Relaxed structures: HfSiO4

In HfSiO4, one Si atom in 8 was replaced by Pd or W. All runs used one cell of 48 atoms, in which the atoms and the lattice relaxed.

Pd substituting for Si in HfSiO4 (I41/amd), 1 in 8, relaxed in HSE06:
{"group": "I-42m", "cell": {"a": 9.328, "c": 12.126}, "sites": [["Hf", "4c", 0, 0.5, 0], ["Hf", "4e", 0, 0, 0.2605], ["Hf", "8i", 0.2492, 0.2492, 0.6294], ["O", "8i", 0.0917, 0.0917, 0.1162], ["O", "8i", 0.0931, 0.0931, 0.587], ["O", "8i", 0.1584, 0.1584, 0.782], ["O", "8i", 0.1594, 0.1594, 0.2941], ["O", "16j", 0.0892, 0.4061, 0.6602], ["O", "16j", 0.1517, 0.3348, 0.9681], ["Pd", "2a", 0, 0, 0], ["Si", "2b", 0, 0, 0.5], ["Si", "4d", 0, 0.5, 0.25], ["Si", "8i", 0.2456, 0.2456, 0.878]]}

Pd substituting for Si in HfSiO4 (I41/amd), 1 in 8, relaxed in PBEsol:
{"group": "I-42m", "cell": {"a": 9.313, "c": 12.142}, "sites": [["Hf", "4c", 0, 0.5, 0], ["Hf", "4e", 0, 0, 0.2611], ["Hf", "8i", 0.2494, 0.2494, 0.6289], ["O", "8i", 0.0921, 0.0921, 0.1174], ["O", "8i", 0.0936, 0.0936, 0.5873], ["O", "8i", 0.1578, 0.1578, 0.781], ["O", "8i", 0.1592, 0.1592, 0.2937], ["O", "16j", 0.0896, 0.4057, 0.6594], ["O", "16j", 0.1512, 0.335, 0.9687], ["Pd", "2a", 0, 0, 0], ["Si", "2b", 0, 0, 0.5], ["Si", "4d", 0, 0.5, 0.25], ["Si", "8i", 0.245, 0.245, 0.8778]]}

Pd substituting for Si in HfSiO4 (I41/amd), 1 in 8, relaxed in r2SCAN:
{"group": "I-42m", "cell": {"a": 9.315, "c": 12.159}, "sites": [["Hf", "4c", 0, 0.5, 0], ["Hf", "4e", 0, 0, 0.2608], ["Hf", "8i", 0.249, 0.249, 0.6293], ["O", "8i", 0.0925, 0.0925, 0.1172], ["O", "8i", 0.0934, 0.0934, 0.5866], ["O", "8i", 0.1581, 0.1581, 0.782], ["O", "8i", 0.159, 0.159, 0.2951], ["O", "16j", 0.0894, 0.4056, 0.6604], ["O", "16j", 0.1511, 0.3348, 0.968], ["Pd", "2a", 0, 0, 0], ["Si", "2b", 0, 0, 0.5], ["Si", "4d", 0, 0.5, 0.25], ["Si", "8i", 0.2452, 0.2452, 0.878]]}

Pd substituting for Si in HfSiO4 (I41/amd), 1 in 8, relaxed in r2SCAN+rVV10:
{"group": "I-42m", "cell": {"a": 9.289, "c": 12.148}, "sites": [["Hf", "4c", 0, 0.5, 0], ["Hf", "4e", 0, 0, 0.261], ["Hf", "8i", 0.2491, 0.2491, 0.6291], ["O", "8i", 0.0925, 0.0925, 0.1172], ["O", "8i", 0.0937, 0.0937, 0.5864], ["O", "8i", 0.1579, 0.1579, 0.7819], ["O", "8i", 0.1589, 0.1589, 0.2951], ["O", "16j", 0.0894, 0.4054, 0.6604], ["O", "16j", 0.1507, 0.3347, 0.968], ["Pd", "2a", 0, 0, 0], ["Si", "2b", 0, 0, 0.5], ["Si", "4d", 0, 0.5, 0.25], ["Si", "8i", 0.2451, 0.2451, 0.878]]}

Pd substituting for Si in HfSiO4 (I41/amd), 1 in 8, relaxed in HISS:
{"group": "I-42m", "cell": {"a": 9.29, "c": 12.094}, "sites": [["Hf", "4c", 0, 0.5, 0], ["Hf", "4e", 0, 0, 0.2603], ["Hf", "8i", 0.2493, 0.2493, 0.6294], ["O", "8i", 0.0915, 0.0915, 0.1154], ["O", "8i", 0.0931, 0.0931, 0.5867], ["O", "8i", 0.1585, 0.1585, 0.7823], ["O", "8i", 0.1594, 0.1594, 0.2944], ["O", "16j", 0.0891, 0.4061, 0.6605], ["O", "16j", 0.1516, 0.3347, 0.9678], ["Pd", "2a", 0, 0, 0], ["Si", "2b", 0, 0, 0.5], ["Si", "4d", 0, 0.5, 0.25], ["Si", "8i", 0.2456, 0.2456, 0.8779]]}

W substituting for Si in HfSiO4 (I41/amd), 1 in 8, spin-polarized, relaxed in HSE06:
{"group": "I-42m", "cell": {"a": 9.349, "c": 12.122}, "sites": [["Hf", "4c", 0, 0.5, 0], ["Hf", "4e", 0, 0, 0.2586], ["Hf", "8i", 0.2482, 0.2482, 0.6316], ["O", "8i", 0.0922, 0.0922, 0.5882], ["O", "8i", 0.0967, 0.0967, 0.1121], ["O", "8i", 0.1577, 0.1577, 0.7852], ["O", "8i", 0.1594, 0.1594, 0.2943], ["O", "16j", 0.0883, 0.4053, 0.6605], ["O", "16j", 0.1526, 0.3361, 0.9686], ["Si", "2b", 0, 0, 0.5], ["Si", "4d", 0, 0.5, 0.25], ["Si", "8i", 0.2469, 0.2469, 0.8793], ["W", "2a", 0, 0, 0]]}

W substituting for Si in HfSiO4 (I41/amd), 1 in 8, spin-polarized, relaxed in PBEsol:
{"group": "I-42m", "cell": {"a": 9.336, "c": 12.124}, "sites": [["Hf", "4c", 0, 0.5, 0], ["Hf", "4e", 0, 0, 0.2586], ["Hf", "8i", 0.2481, 0.2481, 0.6312], ["O", "8i", 0.0926, 0.0926, 0.5888], ["O", "8i", 0.0966, 0.0966, 0.1119], ["O", "8i", 0.157, 0.157, 0.7843], ["O", "8i", 0.1592, 0.1592, 0.2932], ["O", "16j", 0.0887, 0.405, 0.6598], ["O", "16j", 0.1524, 0.3366, 0.9692], ["Si", "2b", 0, 0, 0.5], ["Si", "4d", 0, 0.5, 0.25], ["Si", "8i", 0.2466, 0.2466, 0.8791], ["W", "2a", 0, 0, 0]]}

W substituting for Si in HfSiO4 (I41/amd), 1 in 8, spin-polarized, relaxed in r2SCAN:
{"group": "I-42m", "cell": {"a": 9.336, "c": 12.147}, "sites": [["Hf", "4c", 0, 0.5, 0], ["Hf", "4e", 0, 0, 0.2586], ["Hf", "8i", 0.248, 0.248, 0.6315], ["O", "8i", 0.0925, 0.0925, 0.5879], ["O", "8i", 0.097, 0.097, 0.1121], ["O", "8i", 0.1574, 0.1574, 0.7852], ["O", "8i", 0.159, 0.159, 0.2946], ["O", "16j", 0.0886, 0.4049, 0.6608], ["O", "16j", 0.1523, 0.3364, 0.9683], ["Si", "2b", 0, 0, 0.5], ["Si", "4d", 0, 0.5, 0.25], ["Si", "8i", 0.2469, 0.2469, 0.8792], ["W", "2a", 0, 0, 0]]}

W substituting for Si in HfSiO4 (I41/amd), 1 in 8, spin-polarized, relaxed in r2SCAN+rVV10:
{"group": "I-42m", "cell": {"a": 9.311, "c": 12.135}, "sites": [["Hf", "4c", 0, 0.5, 0], ["Hf", "4e", 0, 0, 0.2587], ["Hf", "8i", 0.248, 0.248, 0.6315], ["O", "8i", 0.0928, 0.0928, 0.5878], ["O", "8i", 0.097, 0.097, 0.1122], ["O", "8i", 0.1572, 0.1572, 0.7852], ["O", "8i", 0.1589, 0.1589, 0.2947], ["O", "16j", 0.0886, 0.4046, 0.6607], ["O", "16j", 0.152, 0.3364, 0.9683], ["Si", "2b", 0, 0, 0.5], ["Si", "4d", 0, 0.5, 0.25], ["Si", "8i", 0.2468, 0.2468, 0.8792], ["W", "2a", 0, 0, 0]]}

W substituting for Si in HfSiO4 (I41/amd), 1 in 8, spin-polarized, relaxed in HISS:
{"group": "I-42m", "cell": {"a": 9.312, "c": 12.094}, "sites": [["Hf", "4c", 0, 0.5, 0], ["Hf", "4e", 0, 0, 0.2586], ["Hf", "8i", 0.2482, 0.2482, 0.6317], ["O", "8i", 0.0923, 0.0923, 0.5879], ["O", "8i", 0.0969, 0.0969, 0.1121], ["O", "8i", 0.1577, 0.1577, 0.7855], ["O", "8i", 0.1593, 0.1593, 0.2949], ["O", "16j", 0.0882, 0.4052, 0.6609], ["O", "16j", 0.1525, 0.3359, 0.9683], ["Si", "2b", 0, 0, 0.5], ["Si", "4d", 0, 0.5, 0.25], ["Si", "8i", 0.247, 0.247, 0.8793], ["W", "2a", 0, 0, 0]]}
